Relaxed structures: Nb2AlC

In Nb2AlC, every Al atom was replaced by Si or V. Each began in the structure of Nb2AlC, and the atoms and the lattice relaxed within its symmetry.

Nb2AlC (P63/mmc), relaxed in r2SCAN-L (VASP):
{"group": "P6_3/mmc", "cell": {"a": 3.107, "c": 13.905}, "sites": [["Al", "2c", "1/3", "2/3", 0.25], ["C", "2a", 0, 0, 0], ["Nb", "4f", "1/3", "2/3", 0.5902]]}

Nb2SiC (P63/mmc), relaxed in PBEsol (Quantum ESPRESSO):
{"group": "P6_3/mmc", "cell": {"a": 3.187, "c": 12.38}, "sites": [["C", "2a", 0, 0, 0], ["Nb", "4f", "1/3", "2/3", 0.5963], ["Si", "2c", "1/3", "2/3", 0.25]]}

Nb2SiC (P63/mmc), relaxed in r2SCAN-L (VASP):
{"group": "P6_3/mmc", "cell": {"a": 3.241, "c": 12.282}, "sites": [["C", "2a", 0, 0, 0], ["Nb", "4f", "1/3", "2/3", 0.5974], ["Si", "2c", "1/3", "2/3", 0.25]]}

Nb2VC (P63/mmc), spin-polarized, unstable to distortion according to a learned potential, relaxed in r2SCAN-L (VASP):
{"group": "P6_3/mmc", "cell": {"a": 3.102, "c": 13.89}, "sites": [["C", "2a", 0, 0, 0], ["Nb", "4f", "1/3", "2/3", 0.5921], ["V", "2c", "1/3", "2/3", 0.25]]}

Nb2SiC (P63/mmc), held on the lattice of Nb2AlC, relaxed in r2SCAN (VASP):
{"group": "P6_3/mmc", "cell": {"a": 3.102, "c": 13.94}, "sites": [["C", "2a", 0, 0, 0], ["Nb", "4f", "1/3", "2/3", 0.5933], ["Si", "2c", "1/3", "2/3", 0.25]]}

Nb2SiC (P63/mmc), held on the lattice of Nb2AlC, relaxed in PBEsol (Quantum ESPRESSO):
{"group": "P6_3/mmc", "cell": {"a": 3.089, "c": 13.837}, "sites": [["C", "2a", 0, 0, 0], ["Nb", "4f", "1/3", "2/3", 0.5926], ["Si", "2c", "1/3", "2/3", 0.25]]}

Nb2SiC (P63/mmc), held on the lattice of Nb2AlC, relaxed in r2SCAN-L (VASP):
{"group": "P6_3/mmc", "cell": {"a": 3.107, "c": 13.904}, "sites": [["C", "2a", 0, 0, 0], ["Nb", "4f", "1/3", "2/3", 0.5939], ["Si", "2c", "1/3", "2/3", 0.25]]}
